Relaxed structures: ZnWO4

Films of ZnWO4 with (010) faces were cut to different thicknesses. Each has the bulk's composition, and bare surfaces. Indices refer to the conventional cell of the ordered crystal (P21/c). On the tetragonal axes of the simpler crystal in which Zn and W aren't told apart, (010) is of the type {100}. The in-plane lattice was held at the bulk's, and all atoms relaxed.

ZnWO4 (P21/c), relaxed in HSE06:
{"group": "P2_1/c", "cell": {"a": 5.566, "b": 4.697, "c": 5.546, "beta": 112.56}, "sites": [["O", "4e", 0.183, 0.1838, 0.3837], ["O", "4e", 0.3702, 0.7194, 0.6833], ["W", "2d", 0.5, 0, 0.5], ["Zn", "2a", 0, 0, 0]]}

ZnWO4 (P21/c), relaxed in PBEsol:
{"group": "P2_1/c", "cell": {"a": 5.534, "b": 4.669, "c": 5.564, "beta": 112.37}, "sites": [["O", "4e", 0.1811, 0.1914, 0.385], ["O", "4e", 0.3667, 0.7205, 0.6836], ["W", "2d", 0.5, 0, 0.5], ["Zn", "2a", 0, 0, 0]]}

ZnWO4 (P21/c), relaxed in r2SCAN+SOC:
{"group": "P2_1/c", "cell": {"a": 5.541, "b": 4.673, "c": 5.564, "beta": 112.4}, "sites": [["O", "4e", 0.1815, 0.1892, 0.3834], ["O", "4e", 0.3667, 0.7208, 0.6833], ["W", "2d", 0.5, 0, 0.5], ["Zn", "2a", 0, 0, 0]]}

The (010) surface of ZnWO4 (P21/c), 4.7 Å film, relaxed in HSE06:
12
Lattice="5.5458 -0.0197 0 -2.1173 5.1483 0 0 0 17.3933" pbc="T T F"
O 4.282 1.364 6.658
O -0.006 3.906 6.738
Zn 1.724 4.715 7.069
W -0.668 2.625 7.789
O 2.998 3.622 7.966
O 0.898 1.729 8.156
O 3.671 1.72 9.238
O 0.225 3.632 9.427
W 2.105 2.615 9.604
Zn -1.049 4.725 10.324
O 1.509 1.373 10.735
O 2.767 3.896 10.655

The (010) surface of ZnWO4 (P21/c), 4.7 Å film, relaxed in PBEsol:
12
Lattice="5.5637 0 0 -2.106 5.1177 0 0 0 17.3933" pbc="T T F"
O 4.31 1.356 6.66
O 0.009 3.914 6.749
Zn 1.724 4.708 7.088
W -0.655 2.611 7.8
O 3.003 3.608 7.952
O 0.929 1.716 8.149
O 3.711 1.716 9.244
O 0.221 3.608 9.441
W 2.127 2.611 9.593
Zn -1.058 4.708 10.306
O 2.791 3.914 10.644
O 1.528 1.356 10.734

The (010) surface of ZnWO4 (P21/c), 4.7 Å film, relaxed in r2SCAN:
12
Lattice="5.5651 -0.0024 0 -2.1088 5.1258 0 0 0 17.3933" pbc="T T F"
O 4.297 1.366 6.651
O 0.016 3.904 6.738
Zn 1.726 4.719 7.104
W -0.655 2.612 7.786
O 3.016 3.626 7.966
O 0.914 1.706 8.154
O 3.696 1.705 9.24
O 0.233 3.628 9.427
W 2.128 2.61 9.608
Zn -1.057 4.72 10.289
O 1.515 1.367 10.743
O 2.799 3.902 10.655

The (010) surface of ZnWO4 (P21/c), 4.7 Å film, relaxed in r2SCAN+SOC:
12
Lattice="5.5636 -0.003 0 -2.1087 5.1245 0 0 0 17.3933" pbc="T T F"
O 4.297 1.365 6.651
O 0.015 3.903 6.741
Zn 1.725 4.717 7.104
W -0.656 2.611 7.786
O 3.015 3.625 7.966
O 0.914 1.706 8.155
O 3.696 1.704 9.238
O 0.234 3.626 9.427
W 2.126 2.609 9.607
Zn -1.057 4.719 10.289
O 1.516 1.367 10.743
O 2.796 3.902 10.653

The (010) surface of ZnWO4 (P21/c), 7.0 Å film, relaxed in HSE06:
18
Lattice="5.5458 -0.0197 0 -2.1173 5.1483 0 0 0 19.7277" pbc="T T F"
O 3.971 0.783 6.339
O 0.459 2.721 6.535
O 3.599 3.583 6.821
Zn 1.733 4.071 6.879
W 4.493 2.14 7.314
O 3.106 1.923 8.748
O 0.197 1.631 8.833
O 1.699 4.141 8.888
Zn 0 0 9.864
W 1.714 2.564 9.864
O 1.73 0.987 10.84
O 3.232 3.498 10.895
O 0.323 3.206 10.979
W -1.065 2.988 12.414
Zn 1.696 1.058 12.849
O -0.171 1.546 12.907
O 2.97 2.407 13.193
O -0.543 4.346 13.388

The (010) surface of ZnWO4 (P21/c), 7.0 Å film, relaxed in PBEsol:
18
Lattice="5.5637 0 0 -2.106 5.1177 0 0 0 19.7277" pbc="T T F"
O 3.986 0.755 6.324
O 0.46 2.705 6.54
O 3.582 3.547 6.773
Zn 1.732 4.035 6.876
W 4.5 2.122 7.314
O 0.24 1.576 8.829
O 3.163 1.924 8.764
O 1.673 4.12 8.854
Zn 0 0 9.864
W 1.729 2.559 9.864
O 1.784 0.998 10.874
O 3.218 3.542 10.899
O 0.294 3.194 10.964
W -1.042 2.996 12.414
Zn 1.726 1.083 12.851
O -0.125 1.57 12.955
O 2.998 2.413 13.188
O -0.528 4.362 13.403

The (010) surface of ZnWO4 (P21/c), 7.0 Å film, relaxed in r2SCAN:
18
Lattice="5.5651 -0.0024 0 -2.1088 5.1258 0 0 0 19.7277" pbc="T T F"
O 3.998 0.801 6.328
O 0.477 2.742 6.544
O 3.615 3.612 6.828
Zn 1.749 4.083 6.896
W 4.521 2.161 7.316
O 0.217 1.607 8.83
O 3.139 1.928 8.75
O 1.698 4.146 8.883
Zn 0 0 9.864
W 1.728 2.562 9.864
O 1.758 0.977 10.845
O 3.24 3.517 10.897
O 0.317 3.196 10.978
W -1.064 2.962 12.411
Zn 1.708 1.04 12.832
O -0.159 1.512 12.899
O 2.979 2.381 13.184
O -0.542 4.322 13.399

The (010) surface of ZnWO4 (P21/c), 7.0 Å film, relaxed in r2SCAN+SOC:
18
Lattice="5.5636 -0.003 0 -2.1087 5.1245 0 0 0 19.7277" pbc="T T F"
O 3.998 0.807 6.33
O 0.479 2.748 6.547
O 3.618 3.62 6.838
Zn 1.75 4.088 6.9
W 4.521 2.166 7.318
O 3.133 1.926 8.747
O 0.21 1.613 8.832
O 1.702 4.149 8.889
Zn 0 0 9.864
W 1.727 2.561 9.864
O 1.753 0.973 10.838
O 3.244 3.509 10.896
O 0.322 3.195 10.981
W -1.066 2.956 12.409
Zn 1.705 1.033 12.827
O -0.163 1.501 12.889
O 2.976 2.374 13.181
O -0.543 4.314 13.398

The (010) surface of ZnWO4 (P21/c), 9.3 Å film, relaxed in HSE06:
24
Lattice="5.5458 -0.0197 0 -2.1173 5.1483 0 0 0 22.062" pbc="T T F"
O 4.206 1.1 6.204
O 0.695 3.106 6.226
O 3.785 3.943 6.929
Zn 1.912 4.447 6.897
W -0.741 2.529 7.081
O 3.046 1.97 8.535
O 0.093 2.096 8.667
O 1.742 4.316 8.909
W 1.935 2.613 9.725
Zn 5.024 0.457 9.912
O 1.371 0.961 10.473
O 3.049 3.214 10.964
O 0.276 3.224 11.098
O 4.144 0.951 11.589
Zn 2.251 0.467 12.15
W -0.838 2.623 12.337
O -1.031 4.326 13.153
O 2.866 2.087 13.395
O 0.273 1.98 13.527
W 2.031 2.519 14.981
O 1.012 3.953 15.133
Zn -0.861 4.457 15.165
O 3.468 3.096 15.836
O 1.434 1.11 15.858

The (010) surface of ZnWO4 (P21/c), 9.3 Å film, relaxed in PBEsol:
24
Lattice="5.5637 0 0 -2.106 5.1177 0 0 0 22.062" pbc="T T F"
O 4.207 1.102 6.21
O 0.682 3.114 6.283
O 3.771 3.958 6.944
Zn 1.903 4.438 6.919
W -0.774 2.511 7.123
O 3.104 1.976 8.533
O 0.116 2.072 8.702
O 1.77 4.318 8.924
W 1.964 2.605 9.74
Zn 5.056 0.487 9.901
O 1.413 0.927 10.468
O 3.1 3.198 10.981
O 0.318 3.198 11.081
O 4.194 0.927 11.594
Zn 2.274 0.487 12.161
W -0.818 2.605 12.322
O -1.012 4.318 13.138
O 2.898 2.072 13.36
O 0.322 1.976 13.529
W 2.008 2.511 14.939
O 0.989 3.958 15.118
Zn -0.879 4.438 15.143
O 3.464 3.114 15.779
O 1.425 1.102 15.852

The (010) surface of ZnWO4 (P21/c), 9.3 Å film, relaxed in r2SCAN:
24
Lattice="5.5651 -0.0024 0 -2.1088 5.1258 0 0 0 22.062" pbc="T T F"
O 4.229 1.119 6.205
O 0.706 3.124 6.273
Zn 1.92 4.463 6.926
O 3.796 3.974 6.971
W -0.748 2.53 7.109
O 3.054 1.956 8.516
O 0.084 2.073 8.701
O 1.747 4.313 8.923
W 1.953 2.598 9.731
Zn 5.068 0.441 9.916
O 1.397 0.933 10.478
O 3.099 3.213 10.948
O 0.316 3.214 11.114
O 4.179 0.932 11.584
Zn 2.285 0.442 12.146
W -0.83 2.6 12.331
O -1.036 4.314 13.139
O 2.867 2.072 13.361
O 0.271 1.957 13.546
W 2.035 2.528 14.953
O 1.013 3.975 15.091
Zn -0.863 4.465 15.136
O 3.489 3.123 15.789
O 1.446 1.121 15.857

The (010) surface of ZnWO4 (P21/c), 9.3 Å film, relaxed in r2SCAN+SOC:
24
Lattice="5.5636 -0.003 0 -2.1087 5.1245 0 0 0 22.062" pbc="T T F"
O 4.23 1.118 6.207
O 0.709 3.121 6.27
Zn 1.922 4.46 6.926
O 3.798 3.971 6.972
W -0.743 2.529 7.108
O 3.052 1.954 8.523
O 0.086 2.074 8.698
O 1.746 4.31 8.922
W 1.949 2.598 9.733
Zn 5.063 0.44 9.916
O 1.391 0.935 10.481
O 3.09 3.216 10.954
O 0.308 3.217 11.108
O 4.172 0.934 11.581
Zn 2.281 0.441 12.146
W -0.832 2.599 12.329
O -1.035 4.312 13.14
O 2.868 2.072 13.364
O 0.271 1.956 13.539
W 2.039 2.527 14.954
O 1.017 3.972 15.09
Zn -0.86 4.461 15.136
O 3.491 3.12 15.792
O 1.448 1.12 15.855

The (010) surface of ZnWO4 (P21/c), 11.7 Å film, relaxed in HSE06:
30
Lattice="5.5458 -0.0197 0 -2.1173 5.1483 0 0 0 24.3964" pbc="T T F"
O 4.241 0.915 6.195
O 0.734 2.899 6.223
O 3.846 3.763 6.912
Zn 1.956 4.25 6.884
W -0.704 2.333 7.082
O 3.106 1.82 8.524
O 0.181 1.869 8.652
O 1.769 4.118 8.865
W 1.939 2.401 9.698
Zn 5.242 0.125 9.879
O 1.558 0.782 10.466
O 3.154 3.18 10.872
O 0.361 3.067 11.096
O 4.35 0.835 11.431
Zn 2.773 -0.01 12.198
W -1.059 2.574 12.198
O -0.922 4.294 12.966
O 3.067 2.062 13.3
O 0.274 1.949 13.524
O 1.871 4.347 13.93
Zn -1.814 5.004 14.518
W 1.49 2.728 14.698
O 1.66 1.01 15.531
O 3.247 3.259 15.744
O 0.322 3.309 15.872
W 4.132 2.795 17.314
Zn 1.472 0.879 17.513
O -0.417 1.366 17.484
O 2.695 2.23 18.174
O -0.813 4.214 18.201

The (010) surface of ZnWO4 (P21/c), 11.7 Å film, relaxed in PBEsol:
30
Lattice="5.5637 0 0 -2.106 5.1177 0 0 0 24.3964" pbc="T T F"
O 4.2 0.889 6.217
O 0.681 2.875 6.291
O 3.794 3.745 6.926
Zn 1.912 4.204 6.9
W -0.775 2.282 7.144
O 3.164 1.814 8.565
O 0.198 1.804 8.694
O 1.751 4.095 8.872
W 1.94 2.391 9.733
Zn 5.245 0.143 9.866
O 1.58 0.749 10.502
O 3.168 3.199 10.892
O 0.383 3.044 11.087
O 4.361 0.83 11.424
Zn 2.782 0 12.198
W -1.053 2.559 12.198
O -0.903 4.288 12.972
O 3.075 2.074 13.309
O 0.29 1.918 13.504
O 1.878 4.369 13.895
Zn -1.788 4.975 14.531
W 1.518 2.727 14.663
O 1.707 1.022 15.524
O 3.26 3.314 15.703
O 0.294 3.304 15.832
W 4.233 2.835 17.253
Zn 1.546 0.914 17.497
O -0.337 1.373 17.47
O 2.777 2.243 18.106
O -0.742 4.228 18.18

The (010) surface of ZnWO4 (P21/c), 11.7 Å film, relaxed in r2SCAN:
30
Lattice="5.5651 -0.0024 0 -2.1088 5.1258 0 0 0 24.3964" pbc="T T F"
O 4.246 0.915 6.22
O 0.729 2.893 6.288
Zn 1.954 4.24 6.923
O 3.848 3.773 6.978
W -0.722 2.309 7.138
O 3.124 1.798 8.545
O 0.184 1.808 8.702
O 1.747 4.097 8.884
W 1.949 2.39 9.727
Zn 5.29 0.103 9.903
O 1.591 0.764 10.527
O 3.202 3.218 10.856
O 0.402 3.065 11.122
O 4.373 0.844 11.416
Zn 2.783 -0.001 12.198
W -1.054 2.563 12.198
O -0.917 4.279 12.981
O 3.054 2.059 13.275
O 0.254 1.905 13.54
O 1.865 4.359 13.869
Zn -1.834 5.021 14.493
W 1.508 2.733 14.669
O 1.71 1.026 15.513
O 3.272 3.315 15.694
O 0.332 3.326 15.851
W 4.178 2.814 17.258
O -0.392 1.35 17.419
Zn 1.502 0.883 17.473
O 2.727 2.231 18.108
O -0.79 4.208 18.176

The (010) surface of ZnWO4 (P21/c), 11.7 Å film, relaxed in r2SCAN+SOC:
30
Lattice="5.5636 -0.003 0 -2.1087 5.1245 0 0 0 24.3964" pbc="T T F"
O 4.25 0.923 6.221
O 0.733 2.9 6.291
Zn 1.957 4.248 6.927
O 3.851 3.78 6.984
W -0.718 2.317 7.14
O 3.121 1.8 8.544
O 0.183 1.815 8.704
O 1.75 4.102 8.888
W 1.947 2.391 9.727
Zn 5.289 0.104 9.904
O 1.591 0.766 10.527
O 3.198 3.215 10.859
O 0.399 3.065 11.12
O 4.372 0.843 11.417
Zn 2.782 -0.001 12.198
W -1.054 2.562 12.198
O -0.917 4.279 12.979
O 3.055 2.056 13.277
O 0.257 1.906 13.537
O 1.864 4.355 13.869
Zn -1.834 5.018 14.493
W 1.508 2.73 14.67
O 1.705 1.02 15.509
O 3.272 3.307 15.693
O 0.334 3.321 15.853
W 4.173 2.805 17.257
O -0.396 1.342 17.413
Zn 1.498 0.874 17.469
O 2.722 2.221 18.105
O -0.795 4.198 18.175
